Monoclinic Au4Ag2Cd2Sn from first principles

Au4Ag2Cd2Sn was derived from Au4Ag2In3 (C2/m) by replacing In by Cd, then replacing 33.3% of the Cd by Sn in an ordered pattern.

Method
We optimised the atoms and lattice with plane-wave r2SCAN in our DFT code, keeping the symmetry. For comparison we relaxed it with PBEsol (our DFT code), the machine-learned potential PET-OMat-S and BEEF-vdW (VASP).

Computing times, on virtual CPUs of a shared AMD EPYC server
Method | k-points | One run
r2SCAN (our DFT code) | 11×11×3 | 2.6 min on 1 CPU
r2SCAN (VASP) | 11×11×3 | not given
PBEsol (our DFT code) | 11×11×3 | 79 s on 1 CPU
BEEF-vdW (VASP) | 11×11×3 | not given
r2SCAN+SOC (our DFT code) | 11×11×3 | 1.8 min on 6 CPUs
HSE06 (our DFT code) | 10×10×3 | 44 s on 12 CPUs
PET-OMat-S | n/a | under 1 s on 1 CPU
One run is the wall time to compute the 9-atom cell from scratch, at fixed geometry with those k-points, plus any analysis of its bands, orbitals and charges, which differs between methods.

BEEF-vdW is a GGA with nonlocal correlation for dispersion forces, fitted with surface chemistry in mind. The density of states is a broadened average over interpolated bands, and can be 20% or more from the value at the Fermi level itself.

Structure
Monoclinic, C2/m (No. 12), with a = 9.401 Å, b = 3.173 Å, c = 11.863 Å, β = 101.5°
Ag 4i (0.626, 0, 0.2302)
Sn 2a (0, 0, 0)
Cd 4i (0.381, 0, 0.3481)
Au 4i (0.126, 0, 0.4403), 4i (0.308, 0, 0.1101)

Properties
Method | Formation energy (eV/atom) | Volume per atom (Å³) | Bulk modulus (GPa) | Density of states within 0.4 eV of E_F (states/eV per atom)
r2SCAN | −0.087 | 19.27 | n/a | 0.29
PBEsol | −0.092 | 18.57 | n/a | 0.30
PET-OMat-S | −0.099 | 19.88 | 83 | n/a
BEEF-vdW | −0.078 | 20.62 | n/a | 0.32

It has no band gap in r2SCAN. It has none in HSE06 either.

Stability
At 0 K, PET-OMat-S finds no imaginary vibration in a supercell of 36 atoms.